Relaxed structures: VS2N3Cl2

In VS2N3Cl2, a fraction x of the S atoms was replaced by Se. Every composition used one cell of 16 atoms with 4 of these sites, and the atoms and the lattice relaxed.

VS2N3Cl2 (P-1), relaxed in r2SCAN+D3(BJ) (VASP):
{"group": "P-1", "cell": {"a": 5.631, "b": 6.865, "c": 7.676, "alpha": 95.5, "beta": 98.9, "gamma": 97.06}, "sites": [["Cl", "2i", 0.1839, 0.3806, 0.6934], ["Cl", "2i", 0.378, 0.8711, 0.327], ["N", "2i", 0.0134, 0.7411, 0.9268], ["N", "2i", 0.0679, 0.9241, 0.6444], ["N", "2i", 0.3429, 0.3042, 0.3362], ["S", "2i", 0.1864, 0.8789, 0.834], ["S", "2i", 0.2575, 0.3633, 0.1462], ["V", "2i", 0.2362, 0.152, 0.4799]]}

VS2N3Cl2 (P-1), relaxed in rev-vdW-DF2 (VASP):
{"group": "P-1", "cell": {"a": 5.64, "b": 6.879, "c": 7.696, "alpha": 95.89, "beta": 98.59, "gamma": 97.39}, "sites": [["Cl", "2i", 0.1857, 0.3826, 0.6934], ["Cl", "2i", 0.3767, 0.8691, 0.3274], ["N", "2i", 0.0147, 0.7434, 0.9282], ["N", "2i", 0.0686, 0.9261, 0.6441], ["N", "2i", 0.3424, 0.3023, 0.3346], ["S", "2i", 0.1893, 0.8819, 0.8343], ["S", "2i", 0.2587, 0.3627, 0.1443], ["V", "2i", 0.2361, 0.1511, 0.4795]]}

VS2N3Cl2 (P-1), relaxed in HSE06+D3 (VASP):
{"group": "P-1", "cell": {"a": 5.688, "b": 7.195, "c": 7.807, "alpha": 95.29, "beta": 99.76, "gamma": 97.56}, "sites": [["Cl", "2i", 0.1983, 0.3593, 0.6989], ["Cl", "2i", 0.3771, 0.8841, 0.3277], ["N", "2i", 0.0154, 0.7298, 0.9053], ["N", "2i", 0.0616, 0.9208, 0.64], ["N", "2i", 0.3435, 0.2985, 0.3474], ["S", "2i", 0.1823, 0.8685, 0.8208], ["S", "2i", 0.2531, 0.3684, 0.1674], ["V", "2i", 0.2412, 0.1481, 0.482]]}

V2SeS3N6Cl4 (P1), relaxed in rev-vdW-DF2 (VASP):
16
Lattice="5.6485 0.0087 0.0215 -0.8967 6.8606 0.0039 -1.2506 -0.8929 7.6087" pbc="T T T"
N 5.2 1.773 0.593
S 0.909 2.414 1.136
S 4.231 0.719 1.277
Cl 3.652 3.999 2.358
Cl 0.923 5.706 2.483
N 1.225 1.791 2.555
N 4.728 0.22 2.709
V 0.585 0.598 3.628
V 2.957 5.39 3.979
N -1.221 5.778 4.844
Cl 2.573 0.276 5.12
N 2.281 4.194 5.056
Cl -0.154 1.958 5.261
S 2.548 3.559 6.468
Se -0.63 5.307 6.478
N -1.797 4.129 7.127

V2SeS3N6Cl4 (P1), relaxed in HSE06+D3 (VASP):
16
Lattice="5.6908 -0.0186 -0.079 -0.9387 7.2408 0.0979 -1.3912 -0.8478 7.6829" pbc="T T T"
N 5.126 1.987 0.723
S 4.201 0.897 1.337
S 0.786 2.607 1.357
Cl 3.506 4.477 2.279
Cl 0.816 6.182 2.552
N 4.726 0.303 2.686
N 1.164 1.879 2.688
V 0.55 0.642 3.675
V 2.85 5.742 4.003
N -1.376 6.105 4.941
N 2.204 4.489 4.991
Cl 2.534 0.192 5.123
Cl -0.143 1.896 5.399
S 2.548 3.753 6.312
Se -0.753 5.54 6.491
N -1.854 4.307 7.055

VSeSN3Cl2 (P-1), relaxed in rev-vdW-DF2 (VASP):
{"group": "P-1", "cell": {"a": 5.666, "b": 7.169, "c": 7.707, "alpha": 100.75, "beta": 97.37, "gamma": 98.47}, "sites": [["Cl", "2i", 0.1989, 0.3822, 0.7165], ["Cl", "2i", 0.3751, 0.8671, 0.3211], ["N", "2i", 0.0243, 0.764, 0.9229], ["N", "2i", 0.0625, 0.9306, 0.6403], ["N", "2i", 0.3587, 0.2913, 0.3549], ["S", "2i", 0.1841, 0.8922, 0.8243], ["Se", "2i", 0.2848, 0.3618, 0.1479], ["V", "2i", 0.2465, 0.148, 0.4855]]}

VSeSN3Cl2 (P-1), relaxed in HSE06+D3 (VASP):
{"group": "P-1", "cell": {"a": 5.708, "b": 7.363, "c": 7.853, "alpha": 99.97, "beta": 98.44, "gamma": 98.61}, "sites": [["Cl", "2i", 0.2087, 0.3695, 0.7112], ["Cl", "2i", 0.3758, 0.8758, 0.3252], ["N", "2i", 0.0253, 0.7599, 0.9057], ["N", "2i", 0.0572, 0.9292, 0.638], ["N", "2i", 0.3569, 0.2863, 0.3609], ["S", "2i", 0.1776, 0.8883, 0.8141], ["Se", "2i", 0.276, 0.3622, 0.1642], ["V", "2i", 0.2507, 0.1468, 0.4858]]}

V2Se3SN6Cl4 (P1), relaxed in rev-vdW-DF2 (VASP):
16
Lattice="5.6845 -0.031 0.0487 -0.9471 7.0146 -0.2108 -1.2174 -1.1369 7.6442" pbc="T T T"
N 5.251 1.697 0.48
Se 1.05 2.46 1.083
Se 4.177 0.541 1.241
Cl 3.632 4.013 2.147
Cl 0.913 5.722 2.328
N 1.279 1.668 2.651
N 4.8 0.052 2.846
V 0.62 0.483 3.671
V 2.88 5.357 3.829
N -1.275 5.763 4.737
N 2.24 4.167 4.835
Cl 2.622 0.108 5.174
Cl -0.079 1.857 5.355
S -0.775 5.264 6.151
Se 2.489 3.393 6.414
N -1.664 4.229 6.914

V2Se3SN6Cl4 (P1), relaxed in HSE06+D3 (VASP):
16
Lattice="5.7221 -0.0605 -0.0063 -0.988 7.2754 -0.1588 -1.2948 -1.1204 7.7622" pbc="T T T"
N 5.229 1.8 0.62
Se 4.211 0.607 1.316
Se 0.961 2.566 1.258
Cl 3.532 4.28 2.189
Cl 0.861 6.027 2.406
N 1.261 1.707 2.748
N 4.849 0.071 2.855
V 0.618 0.512 3.717
V 2.801 5.58 3.894
N -1.392 5.983 4.838
N 2.176 4.389 4.851
Cl 2.601 0.056 5.207
Cl -0.062 1.826 5.433
S -0.882 5.434 6.193
Se 2.484 3.54 6.354
N -1.734 4.377 6.902

VSe2N3Cl2 (P-1), relaxed in rev-vdW-DF2 (VASP):
{"group": "P-1", "cell": {"a": 5.697, "b": 7.096, "c": 7.909, "alpha": 97.48, "beta": 98.76, "gamma": 97.83}, "sites": [["Cl", "2i", 0.1968, 0.3708, 0.7041], ["Cl", "2i", 0.3736, 0.8763, 0.3259], ["N", "2i", 0.0239, 0.7279, 0.9328], ["N", "2i", 0.0689, 0.9248, 0.6352], ["N", "2i", 0.346, 0.3008, 0.3523], ["Se", "2i", 0.216, 0.8838, 0.8402], ["Se", "2i", 0.2731, 0.3907, 0.156], ["V", "2i", 0.2315, 0.1467, 0.4784]]}
